Mg5PdGa (P4/mmm)

This crystal was modelled from Mg5PdIn (P4/mmm) by replacing In by Ga.

VASP relaxed the cell in r2SCAN, with PBE PAW potentials (Mg, Ga_d, Pd), a 450 eV cutoff, Gaussian smearing of 0.1 eV. A copy was also relaxed with PBEsol (VASP) and the machine-learned potential PET-MAD-S 1.6.

Computing times, on virtual CPUs of a shared Intel Xeon server
Method | k-points | One run
r2SCAN (VASP) | 8×8×5 | 1.9 min on 1 CPU
PBEsol (VASP) | 8×8×5 | 42 s on 1 CPU
revTPSS (VASP) | 8×8×5 | 2.9 min on 1 CPU
r2SCAN-L (VASP) | 8×8×5 | 12 min on 2 CPUs
HSE06 (VASP) | 8×8×6 | 8.8 min on 12 CPUs
PET-MAD-S 1.6 | n/a | under 1 s on 1 CPU
One run is the wall time to compute the 7-atom cell from scratch, at fixed geometry with those k-points, plus any analysis of its bands, orbitals and charges, which differs between methods. HSE06 (VASP) takes its exact exchange from every second k-point along each axis.

A machine-learned potential finds that this structure, once disturbed, distorts and gains at least 7 meV per atom. The density of states is a broadened average over interpolated bands, and can be 20% or more from the value at the Fermi level itself.

The crystal is tetragonal (P4/mmm). Its primitive cell in JSON:
{"lattice_angstrom": [[4.4809, 0.0, 0.0], [0.0, 4.4809, 0.0], [0.0, 0.0, 6.9326]], "species": ["Mg", "Mg", "Mg", "Mg", "Mg", "Pd", "Ga"], "fractional": [[0.0, 0.0, 0.0], [0.0, 0.5, 0.2857], [0.0, 0.5, 0.7143], [0.5, 0.0, 0.2857], [0.5, 0.0, 0.7143], [0.0, 0.0, 0.5], [0.5, 0.5, 0.0]]}

At 0 K, PBEsol finds no imaginary vibration at the zone centre, though PET-MAD-S 1.6 finds it unstable, with imaginary vibration in a supercell of 56 atoms (down to 79i cm⁻¹).

Property | r2SCAN | PBEsol | PET-MAD-S 1.6
Formation energy (eV/atom) | −0.288 | −0.270 | −0.274
Volume per atom (Å³) | 19.89 | 19.85 | 19.91
Bulk modulus (GPa) | n/a | 54 | 49
Density of states at E_F (states/eV per atom) | 0.31 | 0.33 | n/a
Highest phonon at Γ (cm⁻¹) | n/a | 291 | 292

It has no band gap in r2SCAN. It has none in HSE06 either.